Crystal record: Li3AgF6 (R3)

The starting structure is a calculated one from the Alexandria database (agm003568588).

VASP relaxed the cell in r2SCAN, with PBE PAW potentials (Li_sv, F, Ag), a 520 eV cutoff, Gaussian smearing of 0.1 eV. A copy was also relaxed with PBEsol (VASP) and the machine-learned potential SevenNet-0.

Computing times, on virtual CPUs of a shared Intel Xeon server
Method | k-points | One run
r2SCAN (VASP) | 8×8×8 | 5.7 min on 4 CPUs
PBEsol (VASP) | 8×8×8 | 3.1 min on 2 CPUs
MVS (VASP) | 8×8×8 | 4.5 min on 4 CPUs
HSE06 (VASP) | 5×5×5 | 18 min on 16 CPUs
SevenNet-0 | n/a | under 1 s on 1 CPU
One run is the wall time to compute the 10-atom cell from scratch, at fixed geometry with those k-points, plus any analysis of its bands, orbitals and charges, which differs between methods.

The density of states is a broadened average over interpolated bands, and can be 20% or more from the value at the Fermi level itself. A review of the runs doubts the band gap, density of states and formation energy from r2SCAN (VASP), PBEsol (VASP), MVS (VASP) and HSE06 (VASP), as a missing or small moment may come from starting with too little spin, or none.

Formation energy (eV/atom): r2SCAN gives −2.334, PBEsol gives −2.139, SevenNet-0 gives −2.122
Volume per atom (Å³): r2SCAN gives 10.31, PBEsol gives 10.47, SevenNet-0 gives 11.17
Bulk modulus (GPa): SevenNet-0 gives 50
Density of states at E_F (states/eV per atom): r2SCAN gives 1.03, PBEsol gives 1.02

It has no band gap in r2SCAN, and the states at the Fermi level are mainly Ag d and F p.

At 0 K, SevenNet-0 finds no imaginary vibration in a supercell of 80 atoms.

The crystal is trigonal (R3). Its primitive cell in POSCAR format:
Li3AgF6
1.0
2.5412 1.4672 4.6106
-2.5412 1.4672 4.6106
0 -2.9343 4.6106
Li F Ag
3 6 1
Direct
0.0004 0.0004 0.0004
0.7973 0.7973 0.7973
0.5058 0.5058 0.5058
0.0873 0.7194 0.3948
0.7194 0.3948 0.0873
0.3948 0.0873 0.7194
0.2054 0.6012 0.885
0.6012 0.885 0.2054
0.885 0.2054 0.6012
0.3033 0.3033 0.3033